Computed properties of LaOs2Ge2 (I4/mmm)

LaOs2Ge2 was derived from PuOs2Si2 (I4/mmm) by replacing Si by Ge, then replacing Pu by La.

VASP relaxed the cell in PBEsol, with PBE PAW potentials (Ge_d, La, Os), a 500 eV cutoff, Gaussian smearing of 0.1 eV. A copy was also relaxed with the hybrid HSE06 (our DFT code), the machine-learned potential MACE-MPA-0 and r2SCAN (our DFT code).

Computing times, on virtual CPUs of a shared AMD EPYC server
Method | k-points | One run
PBEsol (VASP) | 9×9×9 | not given
MGGAC (VASP) | 9×9×9 | not given
r2SCAN (our DFT code) | 9×9×9 | 44 s on 1 CPU
HSE06 (our DFT code) | 7×7×7 | 67 s on 8 CPUs
MACE-MPA-0 | n/a | under 1 s on 1 CPU
One run is the wall time to compute the 5-atom cell from scratch, at fixed geometry with those k-points, plus any analysis of its bands, orbitals and charges, which differs between methods.

HSE06 tends to make a metal's bands too wide and its moments too large, so a GGA is often nearer to measurement. The density of states is a broadened average over interpolated bands, and can be 20% or more from the value at the Fermi level itself.

{"space_group": "I4/mmm (No. 139)", "abc_angstrom": [4.248, 4.248, 10.205], "angles": [90, 90, 90], "sites": [["Ge", "4e", 0, 0, 0.3701], ["Os", "4d", 0, 0.5, 0.25], ["La", "2a", 0, 0, 0]]}

At 0 K, PBEsol in our DFT code finds no imaginary vibration at the zone centre.

Property | Method and value
Formation energy (eV/atom) | PBEsol gives −0.429, HSE06 gives −0.506, MACE-MPA-0 gives −0.429, r2SCAN gives −0.471
Volume per atom (Å³) | PBEsol gives 18.42, HSE06 gives 18.74, MACE-MPA-0 gives 19.37, r2SCAN gives 18.89
Bulk modulus (GPa) | MACE-MPA-0 gives 119, r2SCAN gives 135
Density of states at E_F (states/eV per atom) | PBEsol gives 0.54, HSE06 gives 0.36, r2SCAN gives 0.50
Shear modulus (GPa) | MACE-MPA-0 gives 64, r2SCAN gives 68
Debye temperature from elasticity (K) | MACE-MPA-0 gives 293, r2SCAN gives 301
Highest phonon at Γ (cm⁻¹) | MACE-MPA-0 gives 227, r2SCAN gives 265

It has no band gap in PBEsol. It has none in HSE06 either.